Relaxed structures: MgAgZn2Se4

The Zn and Ag atoms of MgAgZn2Se4 were arranged in different patterns on the sites that they share. All patterns used one cell of 16 atoms with 6 of these sites, and the atoms and the lattice relaxed.

MgAgZn2Se4 (Fmm2), relaxed in r2SCAN:
{"group": "Fmm2", "cell": {"a": 7.987, "b": 7.99, "c": 12.236}, "sites": [["Ag", "4a", 0, 0, 0.0001], ["Mg", "4a", 0, 0, 0.5], ["Se", "8c", 0, 0.247, 0.6343], ["Se", "8d", 0.2471, 0, 0.3657], ["Zn", "8b", 0.25, 0.25, 0.25]]}

MgAgZn2Se4 (Fmm2), relaxed in PBEsol:
{"group": "Fmm2", "cell": {"a": 7.919, "b": 7.93, "c": 12.18}, "sites": [["Ag", "4a", 0, 0, 0], ["Mg", "4a", 0, 0, 0.5002], ["Se", "8c", 0, 0.2499, 0.6341], ["Se", "8d", 0.2498, 0, 0.3658], ["Zn", "8b", 0.25, 0.25, 0.25]]}

MgAgZn2Se4 (C2), relaxed in r2SCAN:
{"group": "C2", "cell": {"a": 8.203, "b": 11.632, "c": 5.797, "beta": 134.94}, "sites": [["Ag", "2b", 0, 0.25, 0.5], ["Mg", "2a", 0, 0.4999, 0], ["Se", "4c", 0.2288, 0.8764, 0.4816], ["Se", "4c", 0.2469, 0.6237, 0.9759], ["Zn", "2a", 0, 0.0001, 0], ["Zn", "2b", 0, 0.7499, 0.5]]}

MgAgZn2Se4 (C2), relaxed in PBEsol:
{"group": "C2", "cell": {"a": 8.171, "b": 11.491, "c": 5.778, "beta": 134.99}, "sites": [["Ag", "2b", 0, 0.75, 0.5], ["Mg", "2a", 0, 0.5, 0], ["Se", "4c", 0.2296, 0.125, 0.9797], ["Se", "4c", 0.2499, 0.375, 0.5203], ["Zn", "2a", 0, 0.9999, 0], ["Zn", "2b", 0, 0.2499, 0.5]]}

MgAgZn2Se4 (Ama2), relaxed in PBEsol:
{"group": "Ama2", "cell": {"a": 8.07, "b": 8.246, "c": 11.52}, "sites": [["Ag", "4a", 0, 0, 0.001], ["Mg", "4b", 0.25, 0.2591, 0.2495], ["Se", "4b", 0.25, 0.014, 0.6201], ["Se", "4b", 0.25, 0.4944, 0.6316], ["Se", "8c", 0.0096, 0.2579, 0.8755], ["Zn", "4a", 0, 0, 0.4969], ["Zn", "4b", 0.25, 0.2509, 0.75]]}

MgAgZn2Se4 (P1), relaxed in PBEsol:
16
Lattice="-2.8273 2.8374 5.7753 2.9187 -2.9153 5.8519 5.7328 5.7396 0.006" pbc="T T T"
Mg 2.856 2.865 0.016
Se 4.316 4.416 1.43
Se 1.412 1.357 1.528
Zn 0.004 2.843 2.9
Ag 5.747 2.863 2.916
Zn 2.903 5.735 2.904
Se 1.471 4.273 4.223
Se 4.277 1.342 4.305
Se -1.453 1.46 4.322
Se 1.576 -1.481 4.392
Mg 0.038 -0.008 5.798
Ag 2.907 2.841 5.81
Zn 2.928 -2.875 5.861
Se 4.413 4.186 7.328
Se 1.509 1.369 7.371
Zn 0.041 2.785 8.694
